Computed properties of Ti3Fe4Sn (P4/mmm)

Ti3Fe4Sn was built from Ti3Fe4Ga (P4/mmm) by replacing Ga by Sn.

We optimised the atoms and lattice with plane-wave r2SCAN in VASP, keeping the symmetry. For comparison we relaxed it with PBEsol (VASP), the machine-learned potential SevenNet-l3i5 and SCAN (VASP).

Computing times, on virtual CPUs of a shared Intel Xeon server
Method | k-points | One run
r2SCAN (VASP) | 13×13×3 | 5.5 min on 1 CPU
PBEsol (VASP) | 13×13×3 | 2.5 min on 1 CPU
mBEEF (VASP) | 13×13×3 | 7.6 min on 1 CPU
SCAN (VASP) | 13×13×3 | 3.6 min on 2 CPUs
HSE06 (VASP) | 14×14×4 | 1.7 h on 16 CPUs
SevenNet-l3i5 | n/a | under 1 s on 1 CPU
One run is the wall time to compute the 8-atom cell from scratch, at fixed geometry with those k-points, plus any analysis of its bands, orbitals and charges, which differs between methods. HSE06 (VASP) takes its exact exchange from every second k-point along each axis.

The properties listed below are for a state with no moment on Fe. Optical values are for the mean permittivity over polarisations, from direct transitions, broadened by 0.1 eV or more, and lack excitons, local fields and phonons. They have a k-mesh of their own (22×22×6), which can leave them a few per cent off. Free electrons have Gaussian fillings of 0.2 eV here, and an assumed damping of 0.1 eV. In tests on known metals, the reflectance of orange or red light was typically 5 points off, but up to 30 in coloured ones such as copper and gold. In tests on known crystals, the index and extinction at 193 nm were typically 0.1 off, and at times 0.6.

data_Ti3Fe4Sn
_symmetry_space_group_name_H-M 'P4/mmm'
_symmetry_Int_Tables_number 123
_cell_length_a 2.984
_cell_length_b 2.984
_cell_length_c 11.844
_cell_angle_alpha 90
_cell_angle_beta 90
_cell_angle_gamma 90
loop_
_atom_site_label
_atom_site_fract_x
_atom_site_fract_y
_atom_site_fract_z
Ti1 0 0 0
Ti2 0 0 0.2471
Fe1 0.5 0.5 0.1225
Fe2 0.5 0.5 0.3646
Sn1 0 0 0.5

At 0 K, SevenNet-l3i5 finds no imaginary vibration in a supercell of 32 atoms.

Property | r2SCAN | PBEsol | SevenNet-l3i5 | SCAN
Formation energy (eV/atom) | −0.078 | −0.347 | −0.380 | −0.225
Volume per atom (Å³) | 13.18 | 12.89 | 13.41 | 13.15
Reflectance at 589 nm (%) | 56.1 | 58.5 | n/a | 55.5
Refractive index at 589 nm | 4.98 | 4.61 | n/a | 4.98
Extinction coefficient at 193 nm | 2.35 | 2.41 | n/a | 2.40
Bulk modulus (GPa) | n/a | n/a | 205 | n/a

It has no band gap in r2SCAN. It has none in HSE06 either. In GPAW, PBEsol gives a refractive index at 589 nm of 4.19 (while in VASP it gives 4.61) and an extinction coefficient at 193 nm of 2.18 (while in VASP it gives 2.41).